Orthorhombic Mn3Fe3Ge2 from first principles

This crystal was derived from Fe3Ge (Fm-3m) by making a 1 + 1 superlattice of Fe and Mn (110) planes.

How was it computed?
Structure relaxed by PBEsol in the program Quantum ESPRESSO. Also run on that structure: r2SCAN (VASP) and HLE17 (VASP). Relaxed separately: the machine-learned potential PET-OMat-S.

Computing times, on virtual CPUs of a shared Intel Xeon server
Method | k-points | One run
PBEsol (Quantum ESPRESSO) | 10×10×7 | 7.3 min on 16 CPUs
r2SCAN (VASP) | 10×10×7 | not given
HLE17 (VASP) | 10×10×7 | not given
PET-OMat-S | n/a | under 1 s on 1 CPU
PBEsol+DMFT (w2dynamics) | 10×10×6 | not given
One run is the wall time to compute the 8-atom cell from scratch, at fixed geometry with those k-points, plus any analysis of its bands, orbitals and charges, which differs between methods. DMFT's k-points and times are for primitive cells, which can have fewer atoms, and one run covers its bands and all the iterations of its loop.

The formation energy's elemental references include antiferromagnetic fcc Mn. HLE17 is the meta-GGA TPSS with its exchange raised by a quarter and its correlation halved, for band gaps. The density of states is a broadened average over interpolated bands, and can be 20% or more from the value at the Fermi level itself. The spins were started parallel, and another order may lie lower.

Where are the atoms?
The crystal is orthorhombic (Pmmm). Its primitive cell in POSCAR format:
Mn3Fe3Ge2
1.0
-3.9641 0 0
0 0 -3.9772
0 -5.6589 0
Mn Fe Ge
3 3 2
Direct
0 0 0
0.5 0 0.7486
0.5 0 0.2514
0.5 0.5 0.5
0 0.5 0.2526
0 0.5 0.7474
0 0 0.5
0.5 0.5 0

What does the calculation predict?
Property | Method and value
Formation energy (eV/atom) | PET-OMat-S gives −0.100
Spin moment per atom (μB) | r2SCAN gives 1.71, HLE17 gives 2.03
Volume per atom (Å³) | PET-OMat-S gives 11.57
Bulk modulus (GPa) | PET-OMat-S gives 196
Density of states within 0.4 eV of E_F (states/eV per atom) | r2SCAN gives 0.84, HLE17 gives 0.78

LDA in the program VASP disagrees on the spin moment per atom, giving 0.60 μB. Dynamical mean-field theory (PBEsol+DMFT in w2dynamics; U = 6.6 eV and J = 0.82 eV on Fe d; U = 6 eV and J = 0.76 eV on Mn d) describes the paramagnet at 600 K. Such results depend on U and J. The paramagnet is a metal whose carriers scatter off the localised d electrons of Mn, so no mass enhancement is given. It has unscreened d moments of up to 2.6 μB.

What is known of its stability?
At 0 K, PET-OMat-S finds no imaginary vibration in a supercell of 64 atoms.